Trigonal In6AlP3As4 from first principles

The starting structure is that of InAs (Fm-3m), with 1/7 of the In replaced by Al and 3/7 of the As replaced by P in one ordered arrangement.

r2SCAN: meta-GGA DFT (VASP), gave the structure
HSE06: hybrid DFT (VASP), at the r2SCAN geometry
PBEsol: plane-wave DFT (VASP), relaxed for itself
SevenNet-l3i5: machine-learned potential, relaxed for itself

Computing times, on virtual CPUs of a shared Intel Xeon server
Method | k-points | One run
r2SCAN (VASP) | 9×9×9 | 3.4 min on 16 CPUs
PBEsol (VASP) | 9×9×9 | 3 min on 12 CPUs
MS1 (VASP) | 9×9×9 | 5.9 min on 8 CPUs
HSE06 (VASP) | 8×8×8 | 5.4 h on 16 CPUs
SevenNet-l3i5 | n/a | under 1 s on 1 CPU
One run is the wall time to compute the 14-atom cell from scratch, at fixed geometry with those k-points, plus any analysis of its bands, orbitals and charges, which differs between methods. HSE06 (VASP) takes its exact exchange from every second k-point along each axis.

The formation energy's elemental references include orthorhombic P. HSE06 tends to make a metal's bands too wide and its moments too large, so a GGA is often nearer to measurement. The density of states is a broadened average over interpolated bands, and can be 20% or more from the value at the Fermi level itself. The k-mesh alone can make changes of about 3% in the density of states, so its trend here is hardly resolved.

Method | Formation energy (eV/atom) | Volume per atom (Å³) | Density of states within 0.4 eV of E_F (states/eV per atom)
r2SCAN | −0.145 | 21.32 | 0.41
HSE06 | n/a | n/a | 0.33
PBEsol | −0.078 | 20.96 | 0.44
SevenNet-l3i5 | −0.072 | 21.95 | n/a

It has no band gap in r2SCAN, and the states at the Fermi level are mainly As p and P p. It has none in HSE06 either.

At 0 K, SevenNet-l3i5 finds it unstable, with imaginary vibration at the zone centre (down to 46i cm⁻¹).

The crystal is trigonal (R3m). Its primitive cell in extended XYZ format, in Å:
14
Lattice="-3.8945 0 0 1.9472 -3.3727 0 1.9472 1.1242 22.727" pbc="T T T"
Al 0 -2.248 17.892
P 0 0 19.203
P 1.947 -1.124 16.56
P 0 -2.248 3.128
As 0 -2.248 22.563
As 0 -2.248 13.199
As 0 0 9.82
As -1.947 -1.124 6.432
In 1.947 -1.124 20.84
In 0 0 14.946
In 1.947 -1.124 11.526
In 0 -2.248 8.108
In 0 0 4.685
In -1.947 -1.124 1.55